Relaxed structures: CaHe2ZrF6

Films of CaHe2ZrF6 with (110) faces were cut to different thicknesses. Each has the bulk's composition, and bare surfaces. The in-plane lattice was held at the bulk's, and all atoms relaxed.

The (110) surface of CaHe2ZrF6 (Fm-3m), 6.0 Å film, relaxed in HSE06:
20
Lattice="6.054 0 0 0 8.5617 0 0 0 18.8572" pbc="T T F"
F 1.57 0 6.42
F 4.484 0 6.42
He 0 2.862 6.664
He 0 5.7 6.664
Zr 3.027 0 7.642
F 3.027 2.083 7.785
F 3.027 6.479 7.785
Ca 3.027 4.281 8.303
F 1.686 0 9.261
F 4.368 0 9.261
F 1.341 4.281 9.596
F 4.713 4.281 9.596
Ca 0 0 10.555
F 0 2.198 11.072
F 0 6.364 11.072
Zr 0 4.281 11.215
He 3.027 1.419 12.193
He 3.027 7.143 12.193
F 1.457 4.281 12.437
F 4.597 4.281 12.437

The (110) surface of CaHe2ZrF6 (Fm-3m), 6.0 Å film, relaxed in PBEsol:
20
Lattice="6.0268 0 0 0 8.5232 0 0 0 18.8572" pbc="T T F"
F 1.553 0 6.422
F 4.474 0 6.422
He 0 2.881 6.758
He 0 5.642 6.758
Zr 3.013 0 7.644
F 3.013 2.08 7.79
F 3.013 6.443 7.79
Ca 3.013 4.262 8.309
F 1.675 0 9.267
F 4.351 0 9.267
F 1.338 4.262 9.59
F 4.689 4.262 9.59
Ca 0 0 10.548
F 0 2.181 11.067
F 0 6.342 11.067
Zr 0 4.262 11.213
He 3.013 1.381 12.1
He 3.013 7.143 12.1
F 1.461 4.262 12.435
F 4.566 4.262 12.435

The (110) surface of CaHe2ZrF6 (Fm-3m), 6.0 Å film, relaxed in r2SCAN:
20
Lattice="6.0374 0 0 0 8.5382 0 0 0 18.8572" pbc="T T F"
F 1.552 0 6.419
F 4.485 0 6.419
He 0 2.699 6.821
He 0 5.839 6.821
Zr 3.019 0 7.643
F 3.019 2.083 7.788
F 3.019 6.456 7.788
Ca 3.019 4.269 8.289
F 1.677 0 9.266
F 4.36 0 9.266
F 1.341 4.269 9.591
F 4.696 4.269 9.591
Ca 0 0 10.568
F 0 2.186 11.07
F 0 6.352 11.07
Zr 0 4.269 11.214
He 3.019 1.57 12.037
He 3.019 6.968 12.037
F 1.466 4.269 12.438
F 4.571 4.269 12.438

The (110) surface of CaHe2ZrF6 (Fm-3m), 6.0 Å film, relaxed in r2SCAN+D3(BJ)-ATM:
20
Lattice="6.026 0 0 0 8.5221 0 0 0 18.8572" pbc="T T F"
F 1.546 0 6.416
F 4.48 0 6.416
He 0 2.641 7.061
He 0 5.881 7.061
Zr 3.013 0 7.638
F 3.013 2.081 7.784
F 3.013 6.441 7.784
Ca 3.013 4.261 8.292
F 1.673 0 9.261
F 4.353 0 9.261
F 1.34 4.261 9.596
F 4.686 4.261 9.596
Ca 0 0 10.565
F 0 2.18 11.073
F 0 6.342 11.073
Zr 0 4.261 11.219
He 3.013 1.62 11.796
He 3.013 6.902 11.796
F 1.467 4.261 12.441
F 4.559 4.261 12.441

The (110) surface of CaHe2ZrF6 (Fm-3m), 9.0 Å film, relaxed in HSE06:
30
Lattice="6.054 0 0 0 8.5617 0 0 0 21.8706" pbc="T T F"
He 0 2.685 6.306
He 0 5.877 6.306
F 1.607 0 6.544
F 4.447 0 6.544
Zr 3.027 0 7.827
F 3.027 2.108 7.83
F 3.027 6.454 7.83
Ca 3.027 4.281 8.052
F 1.636 0 9.36
F 4.418 0 9.36
F 1.401 4.281 9.487
F 4.653 4.281 9.487
Ca 0 0 10.935
He 3.027 2.2 10.935
F 0 2.303 10.935
Zr 0 4.281 10.935
F 0 6.258 10.935
He 3.027 6.362 10.935
F 1.401 4.281 12.384
F 4.653 4.281 12.384
F 1.636 0 12.51
F 4.418 0 12.51
Ca 3.027 4.281 13.818
Zr 3.027 0 14.044
F 3.027 2.108 14.041
F 3.027 6.454 14.041
F 1.607 0 15.327
F 4.447 0 15.327
He 0 2.685 15.564
He 0 5.877 15.564

The (110) surface of CaHe2ZrF6 (Fm-3m), 9.0 Å film, relaxed in PBEsol:
30
Lattice="6.0268 0 0 0 8.5232 0 0 0 21.8706" pbc="T T F"
He 0 2.643 6.271
He 0 5.88 6.271
F 1.59 0 6.56
F 4.437 0 6.56
Zr 3.013 0 7.844
F 3.013 2.107 7.838
F 3.013 6.417 7.838
Ca 3.013 4.262 8.064
F 1.624 0 9.378
F 4.403 0 9.378
F 1.402 4.262 9.487
F 4.625 4.262 9.487
Ca 0 0 10.935
He 3.013 2.21 10.935
F 0 2.284 10.935
Zr 0 4.262 10.935
F 0 6.239 10.935
He 3.013 6.313 10.935
F 1.402 4.262 12.384
F 4.625 4.262 12.384
F 1.624 0 12.492
F 4.403 0 12.492
Ca 3.013 4.262 13.807
Zr 3.013 0 14.027
F 3.013 2.107 14.033
F 3.013 6.417 14.033
F 1.59 0 15.31
F 4.437 0 15.31
He 0 2.643 15.6
He 0 5.88 15.6

The (110) surface of CaHe2ZrF6 (Fm-3m), 9.0 Å film, relaxed in r2SCAN:
30
Lattice="6.0374 0 0 0 8.5382 0 0 0 21.8706" pbc="T T F"
He 0 2.653 6.301
He 0 5.885 6.301
F 1.59 0 6.55
F 4.447 0 6.55
Zr 3.019 0 7.837
F 3.019 2.105 7.843
F 3.019 6.433 7.843
Ca 3.019 4.269 8.041
F 1.627 0 9.374
F 4.41 0 9.374
F 1.407 4.269 9.484
F 4.63 4.269 9.484
Ca 0 0 10.935
He 3.019 2.197 10.935
F 0 2.286 10.935
Zr 0 4.269 10.935
F 0 6.252 10.935
He 3.019 6.341 10.935
F 1.407 4.269 12.387
F 4.63 4.269 12.387
F 1.627 0 12.497
F 4.41 0 12.497
Ca 3.019 4.269 13.83
Zr 3.019 0 14.034
F 3.019 2.105 14.028
F 3.019 6.433 14.028
F 1.59 0 15.321
F 4.447 0 15.321
He 0 2.653 15.569
He 0 5.885 15.569

The (110) surface of CaHe2ZrF6 (Fm-3m), 9.0 Å film, relaxed in r2SCAN+D3(BJ)-ATM:
30
Lattice="6.026 0 0 0 8.5221 0 0 0 21.8706" pbc="T T F"
He 0 2.668 6.386
He 0 5.855 6.386
F 1.582 0 6.554
F 4.444 0 6.554
Zr 3.013 0 7.839
F 3.013 2.101 7.845
F 3.013 6.421 7.845
Ca 3.013 4.261 8.04
F 1.624 0 9.377
F 4.402 0 9.377
F 1.406 4.261 9.485
F 4.62 4.261 9.485
Ca 0 0 10.935
He 3.013 2.183 10.935
F 0 2.279 10.935
Zr 0 4.261 10.935
F 0 6.243 10.935
He 3.013 6.339 10.935
F 1.406 4.261 12.386
F 4.62 4.261 12.386
F 1.624 0 12.494
F 4.402 0 12.494
Ca 3.013 4.261 13.831
Zr 3.013 0 14.031
F 3.013 2.101 14.025
F 3.013 6.421 14.025
F 1.582 0 15.317
F 4.444 0 15.317
He 0 2.668 15.484
He 0 5.855 15.484

The (110) surface of CaHe2ZrF6 (Fm-3m), 12.1 Å film, relaxed in HSE06:
40
Lattice="6.054 0 0 0 8.5617 0 0 0 24.884" pbc="T T F"
F 1.593 0 6.447
F 4.461 0 6.447
He 0 2.765 6.407
He 0 5.797 6.407
Zr 3.027 0 7.704
F 3.027 2.103 7.785
F 3.027 6.459 7.785
Ca 3.027 4.281 8.183
F 1.654 0 9.269
F 4.4 0 9.269
F 1.377 4.281 9.573
F 4.677 4.281 9.573
Ca 0 0 10.73
He 3.027 2.163 10.888
He 3.027 6.398 10.888
F 0 2.282 10.984
F 0 6.28 10.984
Zr 0 4.281 11.087
F 1.456 4.281 12.433
F 4.598 4.281 12.433
F 1.571 0 12.451
F 4.483 0 12.451
Zr 3.027 0 13.797
F 3.027 1.999 13.9
F 3.027 6.563 13.9
He 0 2.117 13.996
He 0 6.444 13.996
Ca 3.027 4.281 14.154
F 1.65 0 15.311
F 4.404 0 15.311
F 1.373 4.281 15.615
F 4.681 4.281 15.615
Ca 0 0 16.701
F 0 2.178 17.099
F 0 6.384 17.099
Zr 0 4.281 17.18
F 1.434 4.281 18.437
F 4.62 4.281 18.437
He 3.027 1.516 18.477
He 3.027 7.045 18.477

The (110) surface of CaHe2ZrF6 (Fm-3m), 12.1 Å film, relaxed in PBEsol:
40
Lattice="6.0268 0 0 0 8.5232 0 0 0 24.884" pbc="T T F"
He 0 2.749 6.384
He 0 5.774 6.384
F 1.575 0 6.462
F 4.452 0 6.462
Zr 3.013 0 7.719
F 3.013 2.102 7.799
F 3.013 6.421 7.799
Ca 3.013 4.262 8.209
F 1.644 0 9.288
F 4.383 0 9.288
F 1.374 4.262 9.584
F 4.653 4.262 9.584
Ca 0 0 10.728
He 3.013 2.165 10.897
He 3.013 6.359 10.897
F 0 2.263 10.994
F 0 6.26 10.994
Zr 0 4.262 11.102
F 1.554 0 12.44
F 4.472 0 12.44
F 1.459 4.262 12.444
F 4.568 4.262 12.444
Zr 3.013 0 13.782
F 3.013 1.999 13.89
F 3.013 6.524 13.89
He 0 2.097 13.987
He 0 6.426 13.987
Ca 3.013 4.262 14.156
F 1.64 0 15.3
F 4.387 0 15.3
F 1.369 4.262 15.596
F 4.657 4.262 15.596
Ca 0 0 16.675
F 0 2.16 17.085
F 0 6.364 17.085
Zr 0 4.262 17.165
F 1.439 4.262 18.422
F 4.588 4.262 18.422
He 3.013 1.512 18.5
He 3.013 7.011 18.5

The (110) surface of CaHe2ZrF6 (Fm-3m), 12.1 Å film, relaxed in r2SCAN:
40
Lattice="6.0374 0 0 0 8.5382 0 0 0 24.884" pbc="T T F"
F 1.574 0 6.449
F 4.463 0 6.449
He 0 2.732 6.409
He 0 5.806 6.409
Zr 3.019 0 7.708
F 3.019 2.102 7.795
F 3.019 6.437 7.795
Ca 3.019 4.269 8.186
F 1.649 0 9.28
F 4.388 0 9.28
F 1.38 4.269 9.583
F 4.658 4.269 9.583
Ca 0 0 10.731
He 3.019 2.154 10.886
He 3.019 6.385 10.886
F 0 2.265 10.998
F 0 6.273 10.998
Zr 0 4.269 11.101
F 1.556 0 12.436
F 4.482 0 12.436
F 1.463 4.269 12.448
F 4.574 4.269 12.448
Zr 3.019 0 13.783
F 3.019 2.004 13.886
F 3.019 6.534 13.886
He 0 2.116 13.998
He 0 6.423 13.998
Ca 3.019 4.269 14.153
F 1.639 0 15.301
F 4.398 0 15.301
F 1.37 4.269 15.604
F 4.668 4.269 15.604
Ca 0 0 16.698
F 0 2.168 17.089
F 0 6.371 17.089
Zr 0 4.269 17.176
F 1.444 4.269 18.435
F 4.593 4.269 18.435
He 3.019 1.537 18.475
He 3.019 7.001 18.475

The (110) surface of CaHe2ZrF6 (Fm-3m), 12.1 Å film, relaxed in r2SCAN+D3(BJ)-ATM:
40
Lattice="6.026 0 0 0 8.5221 0 0 0 24.884" pbc="T T F"
F 1.566 0 6.454
F 4.46 0 6.454
He 0 2.709 6.481
He 0 5.813 6.481
Zr 3.013 0 7.71
F 3.013 2.099 7.798
F 3.013 6.423 7.798
Ca 3.013 4.261 8.19
F 1.647 0 9.283
F 4.379 0 9.283
F 1.378 4.261 9.589
F 4.648 4.261 9.589
Ca 0 0 10.732
He 3.013 2.146 10.888
He 3.013 6.376 10.888
F 0 2.258 11.004
F 0 6.264 11.004
Zr 0 4.261 11.107
F 1.55 0 12.433
F 4.476 0 12.433
F 1.463 4.261 12.451
F 4.563 4.261 12.451
Zr 3.013 0 13.777
F 3.013 2.003 13.88
F 3.013 6.519 13.88
He 0 2.115 13.996
He 0 6.407 13.996
Ca 3.013 4.261 14.152
F 1.635 0 15.295
F 4.391 0 15.295
F 1.366 4.261 15.601
F 4.66 4.261 15.601
Ca 0 0 16.694
F 0 2.162 17.086
F 0 6.36 17.086
Zr 0 4.261 17.174
He 3.013 1.552 18.403
F 1.447 4.261 18.43
F 4.579 4.261 18.43
He 3.013 6.97 18.403
